Monoclinic CuRu5Pt2Zn2 from first principles

This crystal was modelled from Pd3AuZn (C2/c) by replacing Pd by Cu, then replacing Au by Pt, then replacing 83.3% of the Cu by Ru in an ordered pattern.

The geometry is from r2SCAN (500 eV cutoff) under symmetry constraints. Values from the hybrid HSE06 and the machine-learned potential PET-OMAD-S follow a separate relaxation.

Computing times, on virtual CPUs of a shared Intel Xeon server
Method | k-points | One run
r2SCAN | 8×8×7 | 3.3 min on 2 CPUs
r2SCAN+SOC | 8×8×7 | 5.1 min on 4 CPUs
HSE06 | 8×8×7 | 3.3 min on 12 CPUs
PET-OMAD-S | n/a | under 1 s on 1 CPU
One run is the wall time to compute the 10-atom cell from scratch, at fixed geometry with those k-points, plus any analysis of its bands, orbitals and charges, which differs between methods.

HSE06 tends to make a metal's bands too wide and its moments too large, so a GGA is often nearer to measurement. The density of states is a broadened average over interpolated bands, and can be 20% or more from the value at the Fermi level itself.

{"space_group": "C2 (No. 5)", "abc_angstrom": [4.688, 13.317, 4.75], "angles": [90, 112.15, 90], "sites": [["Zn", "2a", 0, 0.6466, 0], ["Zn", "2b", 0, 0.3567, 0.5], ["Ru", "2a", 0, 0.0476, 0], ["Ru", "2b", 0, 0.9482, 0.5], ["Ru", "2a", 0, 0.2441, 0], ["Ru", "2b", 0, 0.7564, 0.5], ["Ru", "2a", 0, 0.4511, 0], ["Cu", "2b", 0, 0.5484, 0.5], ["Pt", "2a", 0, 0.846, 0], ["Pt", "2b", 0, 0.1549, 0.5]]}

Property | Method and value
Formation energy (eV/atom) | r2SCAN gives 0.077, HSE06 gives 0.096, PET-OMAD-S gives 0.090
Volume per atom (Å³) | r2SCAN gives 13.73, HSE06 gives 13.65, PET-OMAD-S gives 13.49
Bulk modulus (GPa) | PET-OMAD-S gives 245
Density of states within 0.4 eV of E_F (states/eV per atom) | r2SCAN gives 1.03, HSE06 gives 0.68

It has no band gap in r2SCAN, and the states at the Fermi level are mainly Ru d. It has none in HSE06 either.

At 0 K, PBEsol in a DFT program finds it unstable, with imaginary vibration at the zone centre (down to 61i cm⁻¹). In r2SCAN it is unstable against its elements.